Relaxed structures: NaFeF3

In NaFeF3, the spins of the Fe atoms were started parallel, alternating in sign from one plane of Fe to the next, or absent. The atoms, the lattice and the sizes of the moments relaxed in each state.

NaFeF3 (Cmcm), spins ferromagnetic, relaxed in PBE:
{"group": "Cmcm", "cell": {"a": 3.151, "b": 10.435, "c": 7.47}, "sites": [["F", "4c", 0, 0.0837, 0.75], ["F", "8f", 0, 0.3707, 0.5564], ["Fe", "4a", 0, 0, 0], ["Na", "4c", 0, 0.2503, 0.25]]}

NaFeF3 (Cmcm), spins alternating (001) planes, relaxed in PBE:
{"group": "Cmcm", "cell": {"a": 3.157, "b": 10.403, "c": 7.468}, "sites": [["F", "4c", 0, 0.0813, 0.25], ["F", "8f", 0, 0.3703, 0.0558], ["Fe", "4a", 0, 0, 0], ["Na", "4c", 0, 0.2506, 0.75]]}

NaFeF3 (Cmcm), spins alternating (010) planes, relaxed in PBE:
{"group": "Cmcm", "cell": {"a": 3.15, "b": 10.436, "c": 7.471}, "sites": [["F", "4c", 0, 0.0837, 0.25], ["F", "8f", 0, 0.3707, 0.0564], ["Fe", "4a", 0, 0, 0], ["Na", "4c", 0, 0.2503, 0.75]]}

NaFeF3 (started in Cmcm), spins alternating (110) planes, relaxed in PBE:
{"group": "P2_1/m", "cell": {"a": 3.212, "b": 7.447, "c": 5.414, "beta": 107.21}, "sites": [["F", "2e", 0.0844, 0.75, 0.1692], ["F", "4f", 0.372, 0.5545, 0.7447], ["Fe", "2a", 0, 0, 0], ["Na", "2e", 0.2509, 0.25, 0.5007]]}

NaFeF3 (Cmcm), no spin, relaxed in PBE:
{"group": "Cmcm", "cell": {"a": 3.048, "b": 9.98, "c": 7.306}, "sites": [["F", "4c", 0, 0.0751, 0.75], ["F", "8f", 0, 0.3764, 0.5527], ["Fe", "4a", 0, 0, 0], ["Na", "4c", 0, 0.2525, 0.25]]}
